Relaxed structures: C20H10F8O4

In C20H10F8O4, every F atom was replaced by Cl, Br or I. Each began in the structure of C20H10F8O4, and the atoms and the lattice relaxed within its symmetry.

C20H10F8O4 (P-1), relaxed in rVV10 (our DFT code):
{"group": "P-1", "cell": {"a": 4.622, "b": 5.512, "c": 17.84, "alpha": 93.86, "beta": 96.5, "gamma": 102.95}, "sites": [["C", "2i", 0.0788, 0.222, 0.115], ["C", "2i", 0.0919, 0.4854, 0.2312], ["C", "2i", 0.1039, 0.3963, 0.8095], ["C", "2i", 0.1176, 0.6601, 0.9249], ["C", "2i", 0.1229, 0.6357, 0.5975], ["C", "2i", 0.1818, 0.2933, 0.1915], ["C", "2i", 0.1994, 0.5544, 0.3142], ["C", "2i", 0.2051, 0.4668, 0.8863], ["C", "2i", 0.2362, 0.8716, 0.5657], ["C", "2i", 0.4414, 0.8867, 0.5166], ["F", "2i", 0.1771, 0.0356, 0.0794], ["F", "2i", 0.2029, 0.2098, 0.7741], ["F", "2i", 0.3734, 0.1724, 0.2283], ["F", "2i", 0.3925, 0.3422, 0.9232], ["H", "2i", 0.1245, 0.7174, 0.3357], ["H", "2i", 0.1501, 0.0324, 0.5825], ["H", "2i", 0.1996, 0.7171, 0.9845], ["H", "2i", 0.4434, 0.5899, 0.3261], ["H", "2i", 0.4776, 0.2785, 0.4995], ["O", "2i", 0.0833, 0.3388, 0.3551], ["O", "2i", 0.1995, 0.439, 0.5844]]}

C20H10F8O4 (P-1), relaxed in LDA (CP2K):
{"group": "P-1", "cell": {"a": 4.41, "b": 5.417, "c": 17.624, "alpha": 94.63, "beta": 96.12, "gamma": 103.23}, "sites": [["C", "2i", 0.0806, 0.2214, 0.1132], ["C", "2i", 0.0995, 0.3871, 0.8097], ["C", "2i", 0.1001, 0.491, 0.2302], ["C", "2i", 0.1158, 0.6338, 0.5983], ["C", "2i", 0.1194, 0.6569, 0.9261], ["C", "2i", 0.1893, 0.2943, 0.19], ["C", "2i", 0.2061, 0.4591, 0.8868], ["C", "2i", 0.2092, 0.5596, 0.3134], ["C", "2i", 0.2285, 0.8701, 0.5663], ["C", "2i", 0.4412, 0.8857, 0.5164], ["F", "2i", 0.1774, 0.0317, 0.0771], ["F", "2i", 0.1971, 0.1983, 0.7735], ["F", "2i", 0.3832, 0.1719, 0.2261], ["F", "2i", 0.396, 0.3323, 0.9229], ["H", "2i", 0.1262, 0.7237, 0.3361], ["H", "2i", 0.1372, 0.0347, 0.5835], ["H", "2i", 0.2059, 0.715, 0.9867], ["H", "2i", 0.467, 0.6033, 0.3258], ["H", "2i", 0.4721, 0.2822, 0.5005], ["O", "2i", 0.094, 0.3428, 0.3531], ["O", "2i", 0.1974, 0.4353, 0.5844]]}

C20H10Cl8O4 (P-1), relaxed in LDA (CP2K):
{"group": "P-1", "cell": {"a": 5.372, "b": 5.469, "c": 17.54, "alpha": 96.62, "beta": 95.59, "gamma": 103.21}, "sites": [["C", "2i", 0.0325, 0.4649, 0.7917], ["C", "2i", 0.0364, 0.2691, 0.0968], ["C", "2i", 0.0818, 0.5529, 0.8707], ["C", "2i", 0.1194, 0.6372, 0.5811], ["C", "2i", 0.1401, 0.4451, 0.2557], ["C", "2i", 0.1982, 0.5328, 0.3405], ["C", "2i", 0.207, 0.1774, 0.1429], ["C", "2i", 0.2321, 0.8687, 0.5515], ["C", "2i", 0.2566, 0.2635, 0.2219], ["C", "2i", 0.4422, 0.8871, 0.5145], ["Cl", "2i", 0.1871, 0.2462, 0.7546], ["Cl", "2i", 0.2872, 0.4395, 0.9304], ["Cl", "2i", 0.3554, 0.9589, 0.1021], ["Cl", "2i", 0.4566, 0.139, 0.2796], ["H", "2i", 0.0042, 0.796, 0.9653], ["H", "2i", 0.1266, 0.7018, 0.3569], ["H", "2i", 0.145, 0.0301, 0.5618], ["H", "2i", 0.4072, 0.5715, 0.3593], ["H", "2i", 0.4702, 0.2751, 0.4939], ["O", "2i", 0.0789, 0.3311, 0.3806], ["O", "2i", 0.1912, 0.4401, 0.5735]]}

C20H10Br8O4 (P-1), relaxed in LDA (CP2K):
{"group": "P-1", "cell": {"a": 5.412, "b": 5.985, "c": 17.837, "alpha": 95.85, "beta": 96.51, "gamma": 102.69}, "sites": [["Br", "2i", 0.0298, 0.6506, 0.89], ["Br", "2i", 0.1461, 0.4044, 0.2981], ["Br", "2i", 0.234, 0.2354, 0.7507], ["Br", "2i", 0.4184, 0.2796, 0.9354], ["C", "2i", 0.1151, 0.5562, 0.4874], ["C", "2i", 0.131, 0.7464, 0.4521], ["C", "2i", 0.1986, 0.1842, 0.1529], ["C", "2i", 0.2788, 0.2114, 0.2306], ["C", "2i", 0.287, 0.0334, 0.1046], ["C", "2i", 0.367, 0.8537, 0.4257], ["C", "2i", 0.4513, 0.0915, 0.2616], ["C", "2i", 0.4568, 0.9133, 0.1345], ["C", "2i", 0.4623, 0.0613, 0.7878], ["C", "2i", 0.4649, 0.8744, 0.6548], ["H", "2i", 0.0354, 0.1796, 0.5591], ["H", "2i", 0.2273, 0.0118, 0.0434], ["H", "2i", 0.282, 0.4811, 0.4969], ["H", "2i", 0.2984, 0.9466, 0.6403], ["H", "2i", 0.4194, 0.6891, 0.6328], ["O", "2i", 0.3267, 0.0152, 0.3816], ["O", "2i", 0.4262, 0.1944, 0.5599]]}

C20H10I8O4 (P-1), relaxed in LDA (CP2K):
{"group": "P-1", "cell": {"a": 5.31, "b": 6.938, "c": 17.891, "alpha": 96.05, "beta": 95.52, "gamma": 100.31}, "sites": [["C", "2i", 0.1184, 0.5546, 0.4913], ["C", "2i", 0.1275, 0.7165, 0.4554], ["C", "2i", 0.2479, 0.1566, 0.1667], ["C", "2i", 0.3162, 0.165, 0.244], ["C", "2i", 0.338, 0.0265, 0.1167], ["C", "2i", 0.3701, 0.8212, 0.4361], ["C", "2i", 0.435, 0.0883, 0.7791], ["C", "2i", 0.4564, 0.9507, 0.6445], ["C", "2i", 0.4766, 0.0432, 0.2724], ["C", "2i", 0.4986, 0.9071, 0.1438], ["H", "2i", 0.0487, 0.2291, 0.5608], ["H", "2i", 0.2865, 0.0164, 0.6312], ["H", "2i", 0.2871, 0.0214, 0.0559], ["H", "2i", 0.2953, 0.5003, 0.5073], ["H", "2i", 0.4197, 0.7981, 0.616], ["I", "2i", 0.0141, 0.3384, 0.119], ["I", "2i", 0.1735, 0.3554, 0.3228], ["I", "2i", 0.2053, 0.2849, 0.7413], ["I", "2i", 0.3528, 0.2653, 0.9396], ["O", "2i", 0.326, 0.9423, 0.3848], ["O", "2i", 0.4156, 0.199, 0.5385]]}
